Relaxed structures: LaMnAsO

In LaMnAsO at 4 GPa, every Mn atom was replaced by Co, Ni or Zn. Each began in the structure of LaMnAsO, and the atoms and the lattice relaxed at 4 GPa within its symmetry.

LaMnAsO (P4/nmm), at 4 GPa, spin-polarized, relaxed in PBEsol (VASP):
{"group": "P4/nmm", "origin": 2, "cell": {"a": 3.982, "c": 8.612}, "sites": [["As", "2c", 0.25, 0.25, 0.3382], ["La", "2c", 0.25, 0.25, 0.8585], ["Mn", "2b", 0.25, 0.75, 0.5], ["O", "2a", 0.25, 0.75, 0]]}

LaCoAsO (P4/nmm), at 4 GPa, spin-polarized, relaxed in PBEsol (VASP):
{"group": "P4/nmm", "origin": 2, "cell": {"a": 3.964, "c": 8.183}, "sites": [["As", "2c", 0.25, 0.25, 0.358], ["Co", "2b", 0.25, 0.75, 0.5], ["La", "2c", 0.25, 0.25, 0.8502], ["O", "2a", 0.25, 0.75, 0]]}

LaNiAsO (P4/nmm), at 4 GPa, relaxed in PBEsol (VASP):
{"group": "P4/nmm", "origin": 2, "cell": {"a": 4.042, "c": 7.939}, "sites": [["As", "2c", 0.25, 0.25, 0.3586], ["La", "2c", 0.25, 0.25, 0.8501], ["Ni", "2b", 0.25, 0.75, 0.5], ["O", "2a", 0.25, 0.75, 0]]}

LaZnAsO (P4/nmm), at 4 GPa, relaxed in PBEsol (VASP):
{"group": "P4/nmm", "origin": 2, "cell": {"a": 4.011, "c": 8.702}, "sites": [["As", "2c", 0.25, 0.25, 0.3235], ["La", "2c", 0.25, 0.25, 0.8608], ["O", "2a", 0.25, 0.75, 0], ["Zn", "2b", 0.25, 0.75, 0.5]]}
